Relaxed structures: RuNiSi4

Hydrostatic pressure was applied to RuNiSi4. The atoms and the lattice relaxed at each pressure.

RuNiSi4 (R-3m), unstable to distortion according to a learned potential, relaxed in PBEsol (GPAW):
{"group": "R-3m", "cell": {"a": 3.866, "c": 19.422}, "sites": [["Ni", "3a", 0, 0, 0], ["Ru", "3b", 0, 0, 0.5], ["Si", "6c", 0, 0, 0.1199], ["Si", "6c", 0, 0, 0.374]]}

RuNiSi4 (R-3m), unstable to distortion according to a learned potential, relaxed in AM05 (VASP):
{"group": "R-3m", "cell": {"a": 3.852, "c": 19.338}, "sites": [["Ni", "3a", 0, 0, 0], ["Ru", "3b", 0, 0, 0.5], ["Si", "6c", 0, 0, 0.12], ["Si", "6c", 0, 0, 0.3739]]}

RuNiSi4 (R-3m), at 3 GPa, relaxed in PBEsol (GPAW):
{"group": "R-3m", "cell": {"a": 3.841, "c": 19.34}, "sites": [["Ni", "3a", 0, 0, 0], ["Ru", "3b", 0, 0, 0.5], ["Si", "6c", 0, 0, 0.1197], ["Si", "6c", 0, 0, 0.374]]}

RuNiSi4 (R-3m), at 3 GPa, relaxed in AM05 (VASP):
{"group": "R-3m", "cell": {"a": 3.828, "c": 19.253}, "sites": [["Ni", "3a", 0, 0, 0], ["Ru", "3b", 0, 0, 0.5], ["Si", "6c", 0, 0, 0.1198], ["Si", "6c", 0, 0, 0.3739]]}

RuNiSi4 (R-3m), at 3 GPa, relaxed in PBE (CP2K):
{"group": "R-3m", "cell": {"a": 3.875, "c": 19.48}, "sites": [["Ni", "3a", 0, 0, 0], ["Ru", "3b", 0, 0, 0.5], ["Si", "6c", 0, 0, 0.1197], ["Si", "6c", 0, 0, 0.3738]]}

RuNiSi4 (R-3m), at 6 GPa, relaxed in PBEsol (GPAW):
{"group": "R-3m", "cell": {"a": 3.817, "c": 19.265}, "sites": [["Ni", "3a", 0, 0, 0], ["Ru", "3b", 0, 0, 0.5], ["Si", "6c", 0, 0, 0.1194], ["Si", "6c", 0, 0, 0.374]]}

RuNiSi4 (R-3m), at 6 GPa, relaxed in AM05 (VASP):
{"group": "R-3m", "cell": {"a": 3.806, "c": 19.17}, "sites": [["Ni", "3a", 0, 0, 0], ["Ru", "3b", 0, 0, 0.5], ["Si", "6c", 0, 0, 0.1196], ["Si", "6c", 0, 0, 0.3739]]}

RuNiSi4 (R-3m), at 6 GPa, relaxed in PBE (CP2K):
{"group": "R-3m", "cell": {"a": 3.85, "c": 19.398}, "sites": [["Ni", "3a", 0, 0, 0], ["Ru", "3b", 0, 0, 0.5], ["Si", "6c", 0, 0, 0.1194], ["Si", "6c", 0, 0, 0.3738]]}

RuNiSi4 (R-3m), at 12 GPa, relaxed in PBEsol (GPAW):
{"group": "R-3m", "cell": {"a": 3.776, "c": 19.12}, "sites": [["Ni", "3a", 0, 0, 0], ["Ru", "3b", 0, 0, 0.5], ["Si", "6c", 0, 0, 0.119], ["Si", "6c", 0, 0, 0.3739]]}

RuNiSi4 (R-3m), at 12 GPa, relaxed in AM05 (VASP):
{"group": "R-3m", "cell": {"a": 3.768, "c": 19.013}, "sites": [["Ni", "3a", 0, 0, 0], ["Ru", "3b", 0, 0, 0.5], ["Si", "6c", 0, 0, 0.1193], ["Si", "6c", 0, 0, 0.3738]]}

RuNiSi4 (R-3m), at 12 GPa, relaxed in r2SCAN (VASP):
{"group": "R-3m", "cell": {"a": 3.777, "c": 19.103}, "sites": [["Ni", "3a", 0, 0, 0], ["Ru", "3b", 0, 0, 0.5], ["Si", "6c", 0, 0, 0.1187], ["Si", "6c", 0, 0, 0.3738]]}

RuNiSi4 (R-3m), at 12 GPa, relaxed in PBE (CP2K):
{"group": "R-3m", "cell": {"a": 3.802, "c": 19.265}, "sites": [["Ni", "3a", 0, 0, 0], ["Ru", "3b", 0, 0, 0.5], ["Si", "6c", 0, 0, 0.1188], ["Si", "6c", 0, 0, 0.3739]]}
